Relaxed structures: VO2

Films of VO2 with (100) faces were cut to different thicknesses. Each has the bulk's composition, and bare surfaces. The in-plane lattice was held at the bulk's, and all atoms relaxed.

The (100) surface of VO2 (Pnma), 4.6 Å film, spin-polarized, relaxed in r2SCAN:
6
Lattice="2.8349 0 0 0 4.8085 0 0 0 17.2238" pbc="T T F"
O 0.709 3.854 6.565
V 2.126 4.27 7.586
O 0.709 0.688 8.307
O 2.126 3.093 8.917
V 0.709 1.865 9.638
O 2.126 1.45 10.658

The (100) surface of VO2 (Pnma), 4.6 Å film, spin-polarized, relaxed in PBEsol:
6
Lattice="2.8108 0 0 0 4.8025 0 0 0 17.2238" pbc="T T F"
O 0.703 3.853 6.552
V 2.108 4.278 7.579
O 0.703 0.67 8.337
O 2.108 3.071 8.887
V 0.703 1.877 9.645
O 2.108 1.451 10.672

The (100) surface of VO2 (Pnma), 9.3 Å film, spin-polarized, relaxed in r2SCAN:
12
Lattice="2.8349 0 0 0 4.8085 0 0 0 21.8536" pbc="T T F"
O 0.709 4.006 6.521
V 2.126 4.338 7.578
O 0.709 0.678 8.362
O 2.126 3.033 8.744
V 0.709 1.977 9.677
O 2.126 1.365 10.736
O 0.709 3.443 11.117
V 2.126 2.832 12.176
O 0.709 1.775 13.109
O 2.126 4.131 13.491
V 0.709 0.47 14.276
O 2.126 0.802 15.333

The (100) surface of VO2 (Pnma), 9.3 Å film, spin-polarized, relaxed in PBEsol:
12
Lattice="2.8108 0 0 0 4.8025 0 0 0 21.8536" pbc="T T F"
O 0.703 4.018 6.522
V 2.108 4.377 7.579
O 0.703 0.725 8.357
O 2.108 3.078 8.765
V 0.703 2.017 9.672
O 2.108 1.368 10.711
O 0.703 3.435 11.142
V 2.108 2.785 12.181
O 0.703 1.724 13.088
O 2.108 4.078 13.496
V 0.703 0.425 14.275
O 2.108 0.785 15.331

The (100) surface of VO2 (Pnma), 13.9 Å film, spin-polarized, relaxed in r2SCAN:
18
Lattice="2.8349 0 0 0 4.8085 0 0 0 26.4834" pbc="T T F"
O 0.709 3.975 6.521
V 2.126 4.309 7.578
O 0.709 0.654 8.354
O 2.126 3.005 8.737
V 0.709 1.947 9.689
O 2.126 1.323 10.715
O 0.709 3.392 11.095
V 2.126 2.822 12.203
O 0.709 1.81 13.088
O 2.126 4.214 13.396
V 0.709 0.418 14.28
O 2.126 0.988 15.388
O 0.709 3.728 15.768
V 2.126 4.351 16.795
O 0.709 0.601 17.746
O 2.126 3.058 18.129
V 0.709 1.905 18.906
O 2.126 1.571 19.963

The (100) surface of VO2 (Pnma), 13.9 Å film, spin-polarized, relaxed in PBEsol:
18
Lattice="2.8108 0 0 0 4.8025 0 0 0 26.4834" pbc="T T F"
O 0.703 3.982 6.523
V 2.108 4.338 7.582
O 0.703 0.688 8.352
O 2.108 3.034 8.75
V 0.703 1.978 9.689
O 2.108 1.315 10.696
O 0.703 3.376 11.112
V 2.108 2.762 12.206
O 0.703 1.735 13.066
O 2.108 4.136 13.418
V 0.703 0.361 14.277
O 2.108 0.975 15.372
O 0.703 3.717 15.788
V 2.108 4.379 16.794
O 0.703 0.632 17.733
O 2.108 3.09 18.131
V 0.703 1.937 18.901
O 2.108 1.581 19.96

The (100) surface of VO2 (Pnma), 18.5 Å film, spin-polarized, relaxed in r2SCAN:
24
Lattice="2.8349 0 0 0 4.8085 0 0 0 31.1132" pbc="T T F"
O 0.709 3.999 6.519
V 2.126 4.334 7.575
O 0.709 0.681 8.35
O 2.126 3.032 8.735
V 0.709 1.971 9.688
O 2.126 1.347 10.708
O 0.709 3.414 11.092
V 2.126 2.855 12.21
O 0.709 1.836 13.075
O 2.126 4.245 13.386
V 0.709 0.45 14.295
O 2.126 1.029 15.366
O 0.709 3.78 15.747
V 2.126 4.358 16.818
O 0.709 0.564 17.727
O 2.126 2.972 18.038
V 0.709 1.954 18.903
O 2.126 1.395 20.021
O 0.709 3.462 20.405
V 2.126 2.837 21.425
O 0.709 1.777 22.378
O 2.126 4.128 22.763
V 0.709 0.474 23.538
O 2.126 0.81 24.594

The (100) surface of VO2 (Pnma), 18.5 Å film, spin-polarized, relaxed in PBEsol:
24
Lattice="2.8108 0 0 0 4.8025 0 0 0 31.1132" pbc="T T F"
O 0.703 4.037 6.527
V 2.108 4.396 7.585
O 0.703 0.749 8.35
O 2.108 3.093 8.752
V 0.703 2.035 9.695
O 2.108 1.364 10.689
O 0.703 3.421 11.115
V 2.108 2.815 12.222
O 0.703 1.786 13.064
O 2.108 4.193 13.406
V 0.703 0.41 14.301
O 2.108 1.029 15.367
O 0.703 3.773 15.746
V 2.108 4.393 16.812
O 0.703 0.609 17.707
O 2.108 3.016 18.049
V 0.703 1.987 18.892
O 2.108 1.381 19.998
O 0.703 3.438 20.424
V 2.108 2.768 21.419
O 0.703 1.709 22.361
O 2.108 4.053 22.764
V 0.703 0.406 23.529
O 2.108 0.765 24.586
